HfMnP (Pnma)

The starting structure is Materials Project mp-1212189.

VASP relaxed the atoms and the lattice in PBE, with PBE PAW potentials (P, Mn_pv, Hf_pv), a 520 eV cutoff, Gaussian smearing of 0.1 eV and 4×7×4 k-points along the computed cell's own vectors. The spins are collinear and spin–orbit coupling is left out, so no moment has an orbital part. An atom's moment is the part within a sphere round it, so the atoms' moments needn't add up to the cell's. In a test, such moments on V to Ni lay typically 0.2 to 0.4 μB from measured ordered moments. In a test, a search of spin orders like the one below ended with antiparallel spins for three in four known antiferromagnets, and with parallel ones for seven in eight ferromagnets.

Computing times, on virtual CPUs of a shared server
Method | k-points | Work | Runs | Total CPU time
PBE (VASP) | 4×7×4 | 1 cell of 12 atoms, relaxed | 5 | 3 h
A total includes any relaxation, mostly from another method's geometry, and further runs for band edges, spin states, other properties or references, whose cells and meshes can differ.

The PBE formation energy is against the pure elements, each relaxed by the same method, and has no fitted corrections. In a test on known compounds, such values lay typically 0.05 eV per atom from measured enthalpies, and over 0.18 in one case of ten. It doesn't show whether the crystal is stable against other compounds.

Property | Method and value
Net spin moment of the 12-atom cell | PBE gives 7.56 μB
Formation energy | PBE gives −1.012 eV/atom
Volume | PBE gives 14.25 Å³ per atom

In PBE the state given has parallel spins, and no gap or one of under 0.1 eV. Its spins started with sizes of 4 μB on Mn. The crystal was first relaxed from a start with parallel spins, and two other patterns of signs were then tried at that geometry. The first state is the one given. The nearest other had antiparallel spins that cancel, and lay 24 meV per atom of Mn above it. An order that wasn't tried may lie lower. The relaxation kept the symmetry of the atoms and their starting spins. Any distortions of under 0.02 Å were then averaged out.

The crystal is orthorhombic (Pnma). Its 12-atom cell in extended XYZ format, in Å:
12
Lattice="6.3758 0 0 0 3.5987 0 0 0 7.4513" pbc="T T T"
P 1.7 0.9 2.769
P 4.676 2.699 4.682
P 1.488 2.699 6.495
P 4.888 0.9 0.957
Mn 0.867 0.9 0.447
Mn 5.509 2.699 7.004
Mn 2.321 2.699 4.173
Mn 4.055 0.9 3.279
Hf 0.205 0.9 5.027
Hf 6.171 2.699 2.424
Hf 2.983 2.699 1.301
Hf 3.393 0.9 6.15

Spin moments in μB, in the same order of atoms:
PBE: −0.02 −0.02 −0.02 −0.02 1.95 1.95 1.95 1.95 −0.07 −0.07 −0.07 −0.07

The measured saturation moment per atom is 0.6667 μB at 2 K (Singh et al., 2021; it includes the orbital moment), while PBE gives 0.63 μB. The measured magnetic order is ferromagnetic (Singh et al., 2021).